Computed properties of In3GaSe4 (I422)

This crystal was modelled from In3GaTe4 (I422; itself made from InTe by substitution) by replacing Te by Se.

Method
We optimised the atoms and lattice with plane-wave PBEsol in VASP, keeping the symmetry. For comparison we relaxed it with the machine-learned potential PET-OMAD-S.

Computing times, on virtual CPUs of a shared server
Method | k-points | One run
PBEsol (VASP) | 7×7×7 | 4.6 min on 1 CPU
r2SCAN (VASP) | 7×7×7 | 12 min on 1 CPU
PET-OMAD-S | n/a | under 1 s on 1 CPU
One run is the wall time to compute the 8-atom cell from scratch, at fixed geometry with those k-points, plus any analysis of its bands, orbitals and charges, which differs between methods.

A machine-learned potential finds that this structure, once disturbed, distorts and gains at least 16 meV per atom.

Structure
data_In3GaSe4
_symmetry_space_group_name_H-M 'I422'
_symmetry_Int_Tables_number 97
_cell_length_a 7.787
_cell_length_b 7.787
_cell_length_c 6.692
_cell_angle_alpha 90
_cell_angle_beta 90
_cell_angle_gamma 90
loop_
_atom_site_label
_atom_site_fract_x
_atom_site_fract_y
_atom_site_fract_z
Ga1 0 0 0.5
In1 0 0 0
In2 0 0.5 0
Se1 0.183 0.317 0.25

Stability
At 0 K, PET-OMAD-S finds it unstable, with imaginary vibration at the zone centre (down to 47i cm⁻¹).

Properties
Property | Method and value
Formation energy (eV/atom) | PBEsol gives −0.375, PET-OMAD-S gives −0.378
Volume per atom (Å³) | PBEsol gives 25.36, PET-OMAD-S gives 25.34